Relaxed structures: LaYTa2O8

In LaYTa2O8, every La atom was replaced by Sc or Lu. Each began in the structure of LaYTa2O8, and the atoms and the lattice relaxed within its symmetry.

LuYTa2O8 (C2), held on the lattice of LaYTa2O8, relaxed in PBE:
{"group": "C2", "cell": {"a": 7.165, "b": 11.325, "c": 5.148, "beta": 130.1}, "sites": [["Lu", "2b", 0, 0.6316, 0.5], ["O", "4c", 0.1536, 0.7947, 0.9029], ["O", "4c", 0.1589, 0.2039, 0.4095], ["O", "4c", 0.2443, 0.0351, 0.9573], ["O", "4c", 0.2446, 0.9659, 0.4547], ["Ta", "2a", 0, 0.8982, 0], ["Ta", "2b", 0, 0.1017, 0.5], ["Y", "2a", 0, 0.3694, 0]]}
